Relaxed structures: SnSiGe2

One point defect at a time was put into SnSiGe2: Ge-on-Si antisite (site 3 of 3); Sn vacancy (site 2 of 3); Si-on-Sn antisite (site 2 of 3). The perfect cell has 36 atoms. Its lattice was held, and the atoms relaxed.

SnSiGe2 (Cm), relaxed in PBEsol (GPAW):
{"group": "Cm", "cell": {"a": 13.617, "b": 4.122, "c": 11.672, "beta": 115.11}, "sites": [["Ge", "2a", 0.0028, 0.5, 0.3544], ["Ge", "2a", 0.1597, 0, 0.7085], ["Ge", "2a", 0.1723, 0, 0.207], ["Ge", "2a", 0.3208, 0.5, 0.5242], ["Ge", "2a", 0.3446, 0.5, 0.058], ["Ge", "2a", 0.4972, 0, 0.896], ["Si", "2a", 0.0033, 0, 0.0132], ["Si", "2a", 0.1663, 0.5, 0.3207], ["Si", "2a", 0.3356, 0, 0.1669], ["Sn", "2a", 0.1676, 0.5, 0.8463], ["Sn", "2a", 0.3327, 0, 0.6676], ["Sn", "2a", 0.497, 0.5, 0.4873]]}

A neutral Ge-on-Si antisite (site 3 of 3) in SnSiGe2 (Cm), 36-atom cell, relaxed in PBEsol (GPAW):
36
Lattice="-6.8084 -6.1833 0.0007 -6.8084 6.1833 0.0007 4.9525 0 -10.5687" pbc="T T T"
Ge -2.34 -4.126 -9.466
Ge -2.331 0 -9.468
Ge -2.34 4.126 -9.466
Sn 1.905 -2.063 -8.937
Sn -4.895 0 -8.942
Sn 1.905 2.063 -8.937
Ge -5.474 -2.059 -7.487
Ge 1.325 0 -7.49
Ge -5.474 2.059 -7.487
Sn -8.033 -2.06 -7.054
Sn -1.229 0 -7.055
Sn -8.033 2.06 -7.054
Ge -1.769 -2.06 -5.54
Ge -8.591 0 -5.543
Ge -1.769 2.06 -5.54
Sn -4.351 -2.062 -5.155
Sn -11.17 0 -5.153
Sn -4.351 2.062 -5.155
Ge -5.114 0 -3.778
Ge -5.083 -4.119 -3.748
Ge -5.083 4.119 -3.748
Si -7.473 -4.117 -3.393
Si -7.497 0 -3.393
Si -7.473 4.117 -3.393
Ge -8.129 -2.062 -2.187
Ge -1.276 0 -2.196
Ge -8.129 2.062 -2.187
Si -3.743 -4.129 -1.763
Ge -3.739 0 -1.761
Si -3.743 4.129 -1.763
Ge -4.418 -2.096 -0.591
Ge -11.205 0 -0.609
Ge -4.418 2.096 -0.591
Si -6.797 -2.067 -0.134
Si 0.033 0 -0.136
Si -6.797 2.067 -0.134

A neutral Sn vacancy (site 2 of 3) in SnSiGe2 (Cm), 36-atom cell, relaxed in PBEsol (GPAW):
35
Lattice="-6.8084 -6.1833 0.0007 -6.8084 6.1833 0.0007 4.9525 0 -10.5687" pbc="T T T"
Ge -2.348 -4.132 -9.452
Ge -2.348 4.132 -9.452
Ge -2.081 0 -9.266
Sn -4.719 0 -8.882
Sn 1.889 -1.607 -8.803
Sn 1.889 1.607 -8.803
Ge -5.395 -2.207 -7.558
Ge -5.395 2.207 -7.558
Sn -7.962 -2.09 -7.054
Sn -7.962 2.09 -7.054
Ge -0.657 0 -6.999
Ge -1.636 -1.901 -5.625
Ge -8.707 0 -5.616
Sn 2.169 0 -5.568
Ge -1.636 1.901 -5.625
Sn -4.248 -2.064 -5.203
Sn -4.248 2.064 -5.203
Ge -5.001 -4.169 -3.808
Ge -5.086 0 -3.822
Ge -5.001 4.169 -3.808
Si -7.507 0 -3.455
Si -7.401 -4.113 -3.414
Si -7.401 4.113 -3.414
Ge -8.053 -2.049 -2.182
Ge -1.233 0 -2.19
Ge -8.053 2.049 -2.182
Si -10.467 -2.049 -1.759
Si -3.701 0 -1.809
Si -10.467 2.049 -1.759
Ge -4.34 -2.053 -0.599
Ge -11.1 0 -0.572
Ge -4.34 2.053 -0.599
Si -6.725 -2.038 -0.092
Si -13.498 0 -0.104
Si -6.725 2.038 -0.092

A neutral Si-on-Sn antisite (site 2 of 3) in SnSiGe2 (Cm), 36-atom cell, relaxed in PBEsol (GPAW):
36
Lattice="-6.8084 -6.1833 0.0007 -6.8084 6.1833 0.0007 4.9525 0 -10.5687" pbc="T T T"
Ge -2.359 -4.14 -9.453
Ge -2.359 4.14 -9.453
Ge -2.26 0 -9.321
Sn 1.869 -2.037 -8.92
Sn -4.86 0 -8.93
Sn 1.869 2.037 -8.92
Ge -5.478 -2.056 -7.486
Ge 1.151 0 -7.457
Ge -5.478 2.056 -7.486
Sn -1.227 -4.101 -7.054
Sn -1.227 4.101 -7.054
Si -1.218 0 -7.04
Ge -1.724 -1.937 -5.635
Ge -8.615 0 -5.551
Ge -1.724 1.937 -5.635
Sn -4.314 -2.039 -5.169
Sn 2.41 0 -5.173
Sn -4.314 2.039 -5.169
Ge -5.063 -4.109 -3.757
Ge -5.1 0 -3.753
Ge -5.063 4.109 -3.757
Si -0.66 -2.052 -3.431
Si -7.503 0 -3.396
Si -0.66 2.052 -3.431
Ge -8.125 -2.064 -2.186
Ge -1.302 0 -2.198
Ge -8.125 2.064 -2.186
Si -3.737 -4.121 -1.762
Si -3.748 0 -1.766
Si -3.737 4.121 -1.762
Ge -4.413 -2.066 -0.606
Ge -11.189 0 -0.601
Ge -4.413 2.066 -0.606
Si -6.795 -2.056 -0.099
Si 0.034 0 -0.136
Si -6.795 2.056 -0.099
